Relaxed structures: PtCoSi4

Films of PtCoSi4 with (11-20) faces were cut to different thicknesses. Each has the bulk's composition, and bare surfaces. Indices refer to the conventional cell of the ordered crystal (R-3m). On the cubic axes of the simpler crystal in which Co and Pt aren't told apart, (11-20) is of the type {110}. The in-plane lattice was held at the bulk's, and all atoms relaxed.

The (11-20) surface of PtCoSi4 (R-3m), 3.9 Å film, relaxed in PBEsol (Quantum ESPRESSO):
12
Lattice="6.8964 0.0012 0 -2.169 6.3361 0 0 0 14.9349" pbc="T T F"
Co 3.448 0.001 6.477
Si 5.556 0.747 6.538
Si -0.829 5.59 6.538
Si 3.359 2.355 6.561
Pt -1.084 3.168 6.563
Si 1.369 3.983 6.561
Pt 0 0 8.372
Si 2.453 0.815 8.374
Si 0.255 2.422 8.396
Si 4.472 3.915 8.396
Si 2.274 5.523 8.374
Co 2.364 3.169 8.458

The (11-20) surface of PtCoSi4 (R-3m), 5.8 Å film, relaxed in PBEsol (Quantum ESPRESSO):
18
Lattice="6.8964 0.0012 0 -2.169 6.3361 0 0 0 16.8697" pbc="T T F"
Si 5.57 0.741 6.45
Si -0.842 5.597 6.45
Co 3.448 0.001 6.598
Si 3.461 2.302 6.587
Pt -1.084 3.168 6.567
Si 1.266 4.035 6.587
Pt 0 0 8.435
Si 2.4 0.807 8.435
Si 0.227 2.427 8.435
Co 2.364 3.169 8.435
Si 4.5 3.91 8.435
Si 2.327 5.53 8.435
Co 3.448 0.001 10.272
Si 3.461 2.302 10.282
Pt -1.084 3.168 10.303
Si 1.266 4.035 10.282
Si 5.57 0.741 10.42
Si -0.842 5.597 10.42

The (11-20) surface of PtCoSi4 (R-3m), 7.7 Å film, relaxed in PBEsol (Quantum ESPRESSO):
24
Lattice="6.8964 0.0012 0 -2.169 6.3361 0 0 0 18.8046" pbc="T T F"
Si 5.703 0.657 6.394
Si -0.975 5.68 6.394
Co 3.448 0.001 6.545
Si 3.369 2.367 6.53
Pt -1.084 3.168 6.487
Si 1.358 3.97 6.53
Si 2.427 0.828 8.403
Si 0.225 2.446 8.367
Si 4.503 3.891 8.367
Si 2.301 5.509 8.403
Pt 0 0 8.513
Co 2.364 3.169 8.51
Co 3.448 0.001 10.294
Pt -1.084 3.168 10.292
Si 5.587 0.723 10.438
Si 3.385 2.341 10.402
Si 1.342 3.996 10.402
Si -0.86 5.614 10.438
Pt 0 0 12.318
Si 2.442 0.802 12.274
Co 2.364 3.169 12.259
Si 2.285 5.535 12.274
Si 0.109 2.512 12.411
Si 4.618 3.825 12.411
